Computed properties of SrCuCrS3 (P21/m)

The starting structure is a calculated one from the Open Quantum Materials Database.

We optimised the atoms and lattice with plane-wave r2SCAN in our DFT code, keeping the symmetry. For comparison we relaxed it with PBEsol (our DFT code).

Computing times, on virtual CPUs of a shared AMD EPYC server
Method | k-points | One run
r2SCAN (our DFT code) | 4×7×3 | 78 s on 2 CPUs
r2SCAN (VASP) | 4×7×3 | not given
PBEsol (our DFT code) | 4×7×3 | 89 s on 1 CPU
r2SCAN+rVV10 (our DFT code) | 4×7×3 | 76 s on 1 CPU
TM (VASP) | 4×7×3 | not given
HSE06 (our DFT code) | 2×4×2 | 1.7 min on 2 CPUs
HISS (our DFT code) | 2×4×2 | 1.8 min on 2 CPUs
PBEsol+DMFT (w2dynamics) | 10×6×4 | not given
One run is the wall time to compute the 12-atom cell from scratch, at fixed geometry with those k-points, plus any analysis of its bands, orbitals and charges, which differs between methods. Semilocal runs correct the energies, forces and stresses of HSE06 (our DFT code) and HISS (our DFT code) for a coarse k-mesh, and a single run's time leaves them out. DMFT's k-points and times are for primitive cells, which can have fewer atoms, and one run covers its bands and all the iterations of its loop.

The formation energy's elemental references include the S8 molecule. Bulk SrCuCrS3 was computed with parallel spins. At its relaxed geometry under PBEsol, the lower of two antiparallel starts ends within 15 meV per magnetic atom, so the true order is left open.

data_SrCuCrS3
_symmetry_space_group_name_H-M 'P21/m'
_symmetry_Int_Tables_number 11
_cell_length_a 7.565
_cell_length_b 3.744
_cell_length_c 8.469
_cell_angle_alpha 90
_cell_angle_beta 106.69
_cell_angle_gamma 90
loop_
_atom_site_label
_atom_site_fract_x
_atom_site_fract_y
_atom_site_fract_z
S1 0.8802 0.25 0.1312
S2 0.4567 0.25 0.143
S3 0.2456 0.25 0.5438
Cr1 0.3293 0.25 0.8479
Cu1 0.0836 0.75 0.5917
Sr1 0.2105 0.75 0.2555

Cr has 6 S at 2.41 to 2.49 Å.

Property | Method and value
Formation energy (eV/atom) | r2SCAN gives −1.330, PBEsol gives −1.088
Bulk modulus (GPa) | PBEsol gives 66
Shear modulus (GPa) | PBEsol gives 36

At 0 K, PBEsol finds no imaginary vibration at the zone centre.